Relaxed structures: TaNb2VO10

A uniaxial stress strained TaNb2VO10 along [100]. Positive strain is tensile. Indices refer to the conventional cell of the ordered crystal (Pm). The atoms and the rest of the lattice relaxed, so that the only stress is the imposed one.

TaNb2VO10 (Pm), -0.5% uniaxial strain along [100], relaxed in PBEsol (VASP):
{"group": "Pm", "cell": {"a": 3.905, "b": 3.774, "c": 12.665, "beta": 90.08}, "sites": [["Nb", "1a", 0.9369, 0, 0.8437], ["Nb", "1a", 0.9487, 0, 0.1431], ["O", "1a", 0.003, 0, 0.3192], ["O", "1a", 0.0115, 0, 0.6766], ["O", "1a", 0.4781, 0, 0.8475], ["O", "1a", 0.4868, 0, 0.1491], ["O", "1a", 0.9888, 0, 0.9956], ["O", "1b", 0.0105, 0.5, 0.5117], ["O", "1b", 0.5024, 0.5, 0.6515], ["O", "1b", 0.5139, 0.5, 0.3613], ["O", "1b", 0.9936, 0.5, 0.8054], ["O", "1b", 0.9986, 0.5, 0.1882], ["Ta", "1b", 0.0357, 0.5, 0.3597], ["V", "1b", 0.0915, 0.5, 0.6474]]}

TaNb2VO10 (Pm), -1% uniaxial strain along [100], relaxed in PBEsol (VASP):
{"group": "Pm", "cell": {"a": 3.885, "b": 3.777, "c": 12.68, "beta": 90.11}, "sites": [["Nb", "1a", 0.9401, 0, 0.8435], ["Nb", "1a", 0.9537, 0, 0.1427], ["O", "1a", 0.0028, 0, 0.3192], ["O", "1a", 0.0108, 0, 0.6766], ["O", "1a", 0.4782, 0, 0.8479], ["O", "1a", 0.4879, 0, 0.1497], ["O", "1a", 0.9895, 0, 0.9955], ["O", "1b", 0.0101, 0.5, 0.5117], ["O", "1b", 0.5031, 0.5, 0.6516], ["O", "1b", 0.5123, 0.5, 0.3616], ["O", "1b", 0.9937, 0.5, 0.8053], ["O", "1b", 0.9991, 0.5, 0.1882], ["Ta", "1b", 0.0288, 0.5, 0.3595], ["V", "1b", 0.0899, 0.5, 0.6471]]}

TaNb2VO10 (Pm), -1.5% uniaxial strain along [100], relaxed in PBEsol (VASP):
{"group": "Pm", "cell": {"a": 3.866, "b": 3.78, "c": 12.695, "beta": 90.14}, "sites": [["Nb", "1a", 0.9436, 0, 0.8431], ["Nb", "1a", 0.9586, 0, 0.1423], ["O", "1a", 0.0026, 0, 0.3191], ["O", "1a", 0.0103, 0, 0.6765], ["O", "1a", 0.4785, 0, 0.8485], ["O", "1a", 0.4891, 0, 0.1504], ["O", "1a", 0.9901, 0, 0.9954], ["O", "1b", 0.0097, 0.5, 0.5116], ["O", "1b", 0.5039, 0.5, 0.6516], ["O", "1b", 0.5105, 0.5, 0.3622], ["O", "1b", 0.9938, 0.5, 0.8051], ["O", "1b", 0.9996, 0.5, 0.1882], ["Ta", "1b", 0.0215, 0.5, 0.3592], ["V", "1b", 0.0883, 0.5, 0.6467]]}

TaNb2VO10 (Pm), -1.5% uniaxial strain along [100], other dimensions held, relaxed in PBEsol (VASP):
{"group": "Pm", "cell": {"a": 3.866, "b": 3.772, "c": 12.648, "beta": 90.05}, "sites": [["Nb", "1a", 0.9416, 0, 0.8431], ["Nb", "1a", 0.9567, 0, 0.1426], ["O", "1a", 0.0024, 0, 0.3192], ["O", "1a", 0.0113, 0, 0.6762], ["O", "1a", 0.4771, 0, 0.8482], ["O", "1a", 0.4876, 0, 0.1504], ["O", "1a", 0.9897, 0, 0.9953], ["O", "1b", 0.0099, 0.5, 0.5117], ["O", "1b", 0.5056, 0.5, 0.6517], ["O", "1b", 0.5114, 0.5, 0.362], ["O", "1b", 0.9939, 0.5, 0.8052], ["O", "1b", 0.9991, 0.5, 0.188], ["Ta", "1b", 0.0235, 0.5, 0.3593], ["V", "1b", 0.0901, 0.5, 0.6471]]}
